Relaxed structures: TiO2

The outermost plane of O on both faces of a (110) film of TiO2 was replaced by S or Se. The film has 24 atoms in its cell. They relaxed, at the in-plane lattice that an earlier step gave it.

A (110) film of TiO2, about 13 Å thick, relaxed in LDA (VASP):
24
Lattice="2.9206 0 0 0 6.4394 0 0 0 25.1882" pbc="T T F"
O 1.46 0 6.399
Ti 0 0 7.462
O 0 2.002 7.595
O 0 4.437 7.595
Ti 1.46 3.22 7.941
O 1.46 0 8.932
O 1.46 3.22 9.726
Ti 1.46 0 10.739
O 0 1.273 10.942
O 0 5.167 10.942
Ti 0 3.22 11.131
O 1.46 3.22 12.276
O 1.46 0 12.912
Ti 0 0 14.057
O 0 1.947 14.246
O 0 4.492 14.246
Ti 1.46 3.22 14.449
O 1.46 0 15.462
O 1.46 3.22 16.256
Ti 1.46 0 17.247
O 0 1.218 17.593
O 0 5.222 17.593
Ti 0 3.22 17.726
O 1.46 3.22 18.789

A (110) film of TiO2, about 13 Å thick, with S for the outermost O, relaxed in LDA (VASP):
24
Lattice="2.9206 0 0 0 6.4394 0 0 0 25.3798" pbc="T T F"
S 1.46 0 5.854
Ti 0 0 7.678
O 0 2.003 7.776
O 0 4.437 7.776
Ti 1.46 3.22 8.08
O 1.46 0 8.984
O 1.46 3.22 9.876
Ti 1.46 0 10.88
O 0 1.272 11.026
O 0 5.167 11.026
Ti 0 3.22 11.238
O 1.46 3.22 12.422
O 1.46 0 12.957
Ti 0 0 14.142
O 0 1.947 14.354
O 0 4.492 14.354
Ti 1.46 3.22 14.499
O 1.46 0 15.504
O 1.46 3.22 16.396
Ti 1.46 0 17.3
O 0 1.217 17.604
O 0 5.223 17.604
Ti 0 3.22 17.702
S 1.46 3.22 19.525

A (110) film of TiO2, about 13 Å thick, with Se for the outermost O, relaxed in LDA (VASP):
24
Lattice="2.9206 0 0 0 6.4394 0 0 0 25.3798" pbc="T T F"
Se 1.46 0 5.675
Ti 0 0 7.696
O 0 2.001 7.762
O 0 4.438 7.762
Ti 1.46 3.22 8.073
O 1.46 0 8.986
O 1.46 3.22 9.866
Ti 1.46 0 10.894
O 0 1.273 11.023
O 0 5.166 11.023
Ti 0 3.22 11.23
O 1.46 3.22 12.422
O 1.46 0 12.958
Ti 0 0 14.149
O 0 1.947 14.357
O 0 4.493 14.357
Ti 1.46 3.22 14.486
O 1.46 0 15.513
O 1.46 3.22 16.394
Ti 1.46 0 17.307
O 0 1.219 17.618
O 0 5.221 17.618
Ti 0 3.22 17.684
Se 1.46 3.22 19.705
